Crystal record: W2MnGa12 (Cm)

The starting structure is that of WAl4 (Cm), with the W on one of its sites replaced by Mn, and Al replaced by Ga.

VASP relaxed the atoms and the lattice in PBE, with PBE PAW potentials (Mn_pv, Ga_d, W_sv), a 520 eV cutoff, Gaussian smearing of 0.1 eV and 5×5×5 k-points along the computed cell's own vectors. The spins are collinear and spin–orbit coupling is left out, so no moment has an orbital part. An atom's moment is the part within a sphere round it, so the atoms' moments needn't add up to the cell's.

Computing times, on virtual CPUs of a shared Intel Xeon server
Method | k-points | Work | Runs | Total CPU time
PBE (VASP) | 5×5×5 | 1 cell of 15 atoms, relaxed | 3 | 2.7 h
A total includes any relaxation, mostly from another method's geometry, and further runs for band edges, spin states, other properties or references, whose cells and meshes can differ.

The PBE formation energy is against the pure elements, each relaxed by the same method, and has no fitted corrections. In a test on known compounds, such values lay typically 0.05 eV per atom from measured enthalpies, and over 0.18 in one case of ten. It doesn't show whether the crystal is stable against other compounds.

The crystal is monoclinic (Cm). Its 15-atom cell in extended XYZ format, in Å:
15
Lattice="2.6258 -8.9649 -0.0237 2.6258 8.9649 -0.0237 -0.9242 0 5.1601" pbc="T T T"
Mn 0.093 0 0.093
Ga 4.069 0 2.647
Ga 1.903 0 4.385
Ga 1.392 1.372 1.607
Ga 1.392 -1.372 1.607
Ga 0.247 2.074 4.055
Ga 0.247 -2.074 4.055
Ga 3.987 2.032 0.934
Ga 3.987 -2.032 0.934
Ga 1.486 4.366 2.052
Ga 1.486 -4.366 2.052
Ga 1.605 -4.503 4.73
Ga 1.605 4.503 4.73
W 2.889 2.414 3.415
W 2.889 -2.414 3.415

Spin moments in μB, in the same order of atoms:
PBE: 0.00 0.00 0.00 0.00 0.00 0.00 0.00 0.00 0.00 0.00 0.00 0.00 0.00 0.00 0.00

Property | Method and value
Net spin moment of the 15-atom cell | PBE gives 0.00 μB
Formation energy | PBE gives −0.018 eV/atom
Volume | PBE gives 16.17 Å³ per atom

In PBE the state given has no atom with a moment of 0.1 μB or more, and no gap or one of under 0.1 eV. Its spins started with sizes of 4 μB on Mn. The crystal was relaxed from a start with parallel spins. No antiparallel start was tried, and one might keep its moments. The relaxation kept the symmetry of the atoms and their starting spins. Any distortions of under 0.02 Å were then averaged out.